Relaxed structures: TaC

The crystal structure of TaC at 3 GPa was changed from rocksalt to WC type, wurtzite or zinc blende. The composition was held, and the atoms and the lattice relaxed at 3 GPa within each structure's symmetry.

TaC (P-6m2), at 3 GPa, relaxed in PBEsol (VASP):
{"group": "P-6m2", "cell": {"a": 3.016, "c": 2.852}, "sites": [["C", "1d", "1/3", "2/3", 0.5], ["Ta", "1a", 0, 0, 0]]}

TaC (P63/mmc), at 3 GPa, relaxed in PBEsol (VASP):
{"group": "P6_3/mmc", "cell": {"a": 3.677, "c": 4.361}, "sites": [["C", "2c", "1/3", "2/3", 0.25], ["Ta", "2d", "1/3", "2/3", 0.75]]}

TaC (F-43m), at 3 GPa, relaxed in PBEsol (VASP):
{"group": "F-43m", "cell": {"a": 4.775}, "sites": [["C", "4d", 0.25, 0.25, 0.75], ["Ta", "4a", 0, 0, 0]]}
